Relaxed structures: WSiC2

Films of WSiC2 with (11-20) faces were cut to different thicknesses. Each has the bulk's composition, and bare surfaces. Indices refer to the conventional cell of the ordered crystal (P63mc). The in-plane lattice was held at the bulk's, and all atoms relaxed.

The (11-20) surface of WSiC2 (P63mc), 4.7 Å film, relaxed in PBE:
24
Lattice="11.2792 0 0 0 5.3791 0 0 0 16.1052" pbc="T T F"
C 3.009 0.882 6.443
C 8.649 4.497 6.443
C 5.633 2.71 6.484
C 11.272 2.669 6.484
Si 4.803 1.109 6.752
W 1.924 2.551 6.767
W 7.564 2.828 6.767
Si 10.443 4.27 6.752
C 11.265 0.003 8.053
W 2.112 0.111 8.053
C 8.712 1.673 8.053
Si 10.652 1.779 8.053
Si 5.013 3.6 8.053
C 3.073 3.706 8.053
W 7.752 5.268 8.053
C 5.625 5.376 8.053
W 1.924 2.551 9.338
W 7.564 2.828 9.338
Si 4.803 1.109 9.353
Si 10.443 4.27 9.353
C 5.633 2.71 9.621
C 11.272 2.669 9.621
C 3.009 0.882 9.663
C 8.649 4.497 9.663

The (11-20) surface of WSiC2 (P63mc), 6.2 Å film, relaxed in PBE:
32
Lattice="11.2792 0 0 0 5.3791 0 0 0 17.6578" pbc="T T F"
C 3.018 0.815 6.433
C 8.657 4.564 6.433
C 0.011 2.714 6.485
C 5.651 2.665 6.485
Si 4.769 1.1 6.771
W 1.952 2.446 6.763
W 7.592 2.933 6.763
Si 10.409 4.279 6.771
C 8.686 1.716 7.935
Si 10.649 1.751 7.948
Si 5.009 3.628 7.948
C 3.047 3.663 7.935
C 5.556 0.036 8.051
W 2.039 0.113 8.107
W 7.679 5.266 8.107
C 11.195 5.343 8.051
W 7.679 2.576 9.551
C 5.556 2.726 9.607
C 11.195 2.654 9.607
W 2.039 2.803 9.551
Si 5.009 0.939 9.709
C 3.047 0.974 9.723
C 8.686 4.405 9.723
Si 10.649 4.44 9.709
W 7.592 0.243 10.895
Si 10.409 1.589 10.887
Si 4.769 3.79 10.887
W 1.952 5.136 10.895
C 0.011 0.025 11.172
C 8.657 1.874 11.225
C 3.018 3.505 11.225
C 5.651 5.354 11.172

The (11-20) surface of WSiC2 (P63mc), 7.8 Å film, relaxed in PBE:
40
Lattice="11.2792 0 0 0 5.3791 0 0 0 19.2103" pbc="T T F"
C 3.032 0.845 6.394
C 8.671 4.534 6.394
C 5.633 2.687 6.517
C 11.273 2.692 6.517
Si 4.789 1.098 6.747
Si 10.429 4.281 6.747
W 1.938 2.474 6.759
W 7.578 2.905 6.759
C 5.583 0.025 8.029
W 2.064 0.146 8.016
C 8.627 1.706 8.002
Si 10.604 1.751 7.995
Si 4.964 3.628 7.995
C 2.988 3.673 8.002
W 7.704 5.234 8.016
C 11.222 5.354 8.029
C 3.077 0.887 9.605
Si 5.018 0.932 9.605
C 11.159 2.634 9.605
W 2.005 2.679 9.605
C 5.519 2.745 9.605
W 7.645 2.7 9.605
Si 10.658 4.447 9.605
C 8.716 4.492 9.605
C 5.583 0.025 11.182
W 2.064 0.146 11.194
C 8.627 1.706 11.208
Si 10.604 1.751 11.216
Si 4.964 3.628 11.216
C 2.988 3.673 11.208
W 7.704 5.234 11.194
C 11.222 5.354 11.182
Si 4.789 1.098 12.464
W 1.938 2.474 12.451
W 7.578 2.905 12.451
Si 10.429 4.281 12.464
C 5.633 2.687 12.694
C 11.273 2.692 12.694
C 3.032 0.845 12.817
C 8.671 4.534 12.817
